Relaxed structures: Cs2AgSbI6

In Cs2AgSbI6, a fraction x of the Cs atoms was replaced by Rb. Every composition used one cell of 10 atoms with 2 of these sites, and the atoms and the lattice relaxed.

CsRbAgSbI6 (P4mm), unstable to distortion according to a learned potential, relaxed in LAK (VASP):
{"group": "P4mm", "cell": {"a": 6.051, "c": 12.618}, "sites": [["Ag", "1a", 0, 0, 0.9972], ["Cs", "1b", 0.5, 0.5, 0.7875], ["I", "1a", 0, 0, 0.263], ["I", "1a", 0, 0, 0.7438], ["I", "2c", 0, 0.5, 0.0049], ["I", "2c", 0, 0.5, 0.5073], ["Rb", "1b", 0.5, 0.5, 0.185], ["Sb", "1a", 0, 0, 0.499]]}

Rb2AgSbI6 (P4/mmm), unstable to distortion according to a learned potential, relaxed in LAK (VASP):
{"group": "P4/mmm", "cell": {"a": 6.042, "c": 12.612}, "sites": [["Ag", "1a", 0, 0, 0], ["I", "2e", 0, 0.5, 0.5], ["I", "2f", 0, 0.5, 0], ["I", "2g", 0, 0, 0.2595], ["Rb", "2h", 0.5, 0.5, 0.1888], ["Sb", "1b", 0, 0, 0.5]]}
